Relaxed structures: InAl2NP2

In InAl2NP2, one N atom in 5 was replaced by C, O or Se. All runs used one cell of 30 atoms, in which the atoms and the lattice relaxed.

InAl2NP2 (I-4m2), relaxed in r2SCAN+D3(BJ)-ATM:
{"group": "I-4m2", "cell": {"a": 3.724, "c": 15.263}, "sites": [["Al", "4e", 0, 0, 0.1969], ["In", "2b", 0, 0, 0.5], ["N", "2d", 0, 0.5, 0.75], ["P", "4f", 0, 0.5, 0.1066]]}

C substituting for N in InAl2NP2 (I-4m2), 1 in 5, spin-polarized, relaxed in r2SCAN:
{"group": "I-4", "cell": {"a": 8.393, "c": 15.334}, "sites": [["Al", "4f", 0, 0.5, 0.5559], ["Al", "8g", 0.0994, 0.1993, 0.4455], ["Al", "8g", 0.1058, 0.2113, 0.0514], ["C", "2a", 0, 0, 0], ["In", "2c", 0, 0.5, 0.25], ["In", "8g", 0.0988, 0.1991, 0.7518], ["N", "8g", 0.0956, 0.7024, 0.5013], ["P", "4e", 0, 0, 0.3553], ["P", "8g", 0.0986, 0.6994, 0.143], ["P", "8g", 0.1036, 0.7004, 0.856]]}

C substituting for N in InAl2NP2 (I-4m2), 1 in 5, spin-polarized, relaxed in PBEsol:
{"group": "I-4", "cell": {"a": 8.394, "c": 15.155}, "sites": [["Al", "4f", 0, 0.5, 0.5539], ["Al", "8g", 0.0997, 0.1996, 0.4474], ["Al", "8g", 0.1041, 0.208, 0.0497], ["C", "2a", 0, 0, 0], ["In", "2c", 0, 0.5, 0.25], ["In", "8g", 0.0985, 0.1991, 0.7519], ["N", "8g", 0.0963, 0.7019, 0.5013], ["P", "4e", 0, 0, 0.3561], ["P", "8g", 0.0985, 0.6994, 0.1425], ["P", "8g", 0.1039, 0.7, 0.8565]]}

C substituting for N in InAl2NP2 (I-4m2), 1 in 5, spin-polarized, relaxed in r2SCAN+D3(BJ)-ATM:
{"group": "I-4", "cell": {"a": 8.373, "c": 15.249}, "sites": [["Al", "4f", 0, 0.5, 0.5555], ["Al", "8g", 0.0995, 0.1993, 0.4459], ["Al", "8g", 0.1057, 0.2111, 0.051], ["C", "2a", 0, 0, 0], ["In", "2c", 0, 0.5, 0.25], ["In", "8g", 0.0988, 0.1991, 0.7518], ["N", "8g", 0.0956, 0.7024, 0.5013], ["P", "4e", 0, 0, 0.3555], ["P", "8g", 0.0985, 0.6994, 0.1428], ["P", "8g", 0.1036, 0.7004, 0.8562]]}

O substituting for N in InAl2NP2 (I-4m2), 1 in 5, relaxed in r2SCAN:
{"group": "I-4", "cell": {"a": 8.371, "c": 15.36}, "sites": [["Al", "4f", 0, 0.5, 0.554], ["Al", "8g", 0.1014, 0.1988, 0.4462], ["Al", "8g", 0.106, 0.211, 0.0521], ["In", "2c", 0, 0.5, 0.25], ["In", "8g", 0.1011, 0.1998, 0.7499], ["N", "8g", 0.0952, 0.7017, 0.5006], ["O", "2a", 0, 0, 0], ["P", "4e", 0, 0, 0.3559], ["P", "8g", 0.0988, 0.7014, 0.142], ["P", "8g", 0.0991, 0.702, 0.8572]]}

O substituting for N in InAl2NP2 (I-4m2), 1 in 5, relaxed in PBEsol:
{"group": "I-4", "cell": {"a": 8.428, "c": 14.968}, "sites": [["Al", "4f", 0, 0.5, 0.5515], ["Al", "8g", 0.1007, 0.1986, 0.4487], ["Al", "8g", 0.1058, 0.2094, 0.0484], ["In", "2c", 0, 0.5, 0.25], ["In", "8g", 0.1019, 0.2, 0.75], ["N", "8g", 0.0953, 0.7021, 0.501], ["O", "2a", 0, 0, 0], ["P", "4e", 0, 0, 0.3567], ["P", "8g", 0.0983, 0.7015, 0.1403], ["P", "8g", 0.0989, 0.7024, 0.8584]]}

O substituting for N in InAl2NP2 (I-4m2), 1 in 5, relaxed in r2SCAN+D3(BJ)-ATM:
{"group": "I-4", "cell": {"a": 8.351, "c": 15.271}, "sites": [["Al", "4f", 0, 0.5, 0.5536], ["Al", "8g", 0.1013, 0.1987, 0.4466], ["Al", "8g", 0.1059, 0.2106, 0.0515], ["In", "2c", 0, 0.5, 0.25], ["In", "8g", 0.1013, 0.1999, 0.7498], ["N", "8g", 0.0951, 0.7018, 0.5007], ["O", "2a", 0, 0, 0], ["P", "4e", 0, 0, 0.356], ["P", "8g", 0.0987, 0.7015, 0.1417], ["P", "8g", 0.099, 0.7022, 0.8575]]}

Se substituting for N in InAl2NP2 (I-4m2), 1 in 5, relaxed in r2SCAN:
{"group": "I-4", "cell": {"a": 8.466, "c": 15.795}, "sites": [["Al", "4f", 0, 0.5, 0.5549], ["Al", "8g", 0.104, 0.1933, 0.4452], ["Al", "8g", 0.1221, 0.2475, 0.0695], ["In", "2c", 0, 0.5, 0.25], ["In", "8g", 0.0917, 0.1955, 0.7536], ["N", "8g", 0.0866, 0.7053, 0.4992], ["P", "4e", 0, 0, 0.3547], ["P", "8g", 0.1055, 0.6956, 0.1459], ["P", "8g", 0.1075, 0.6916, 0.8531], ["Se", "2a", 0, 0, 0]]}

Se substituting for N in InAl2NP2 (I-4m2), 1 in 5, relaxed in PBEsol:
{"group": "I-4", "cell": {"a": 8.475, "c": 15.62}, "sites": [["Al", "4f", 0, 0.5, 0.5535], ["Al", "8g", 0.1048, 0.1936, 0.4464], ["Al", "8g", 0.1218, 0.2474, 0.0692], ["In", "2c", 0, 0.5, 0.25], ["In", "8g", 0.0915, 0.1956, 0.7532], ["N", "8g", 0.0857, 0.7051, 0.4995], ["P", "4e", 0, 0, 0.3553], ["P", "8g", 0.1061, 0.6961, 0.146], ["P", "8g", 0.1069, 0.6915, 0.8533], ["Se", "2a", 0, 0, 0]]}

Se substituting for N in InAl2NP2 (I-4m2), 1 in 5, relaxed in r2SCAN+D3(BJ)-ATM:
{"group": "I-4", "cell": {"a": 8.439, "c": 15.73}, "sites": [["Al", "4f", 0, 0.5, 0.5546], ["Al", "8g", 0.1041, 0.193, 0.4454], ["Al", "8g", 0.1218, 0.2473, 0.0695], ["In", "2c", 0, 0.5, 0.25], ["In", "8g", 0.0916, 0.1955, 0.7536], ["N", "8g", 0.0865, 0.705, 0.4993], ["P", "4e", 0, 0, 0.3548], ["P", "8g", 0.1059, 0.6956, 0.1459], ["P", "8g", 0.1074, 0.6915, 0.8532], ["Se", "2a", 0, 0, 0]]}
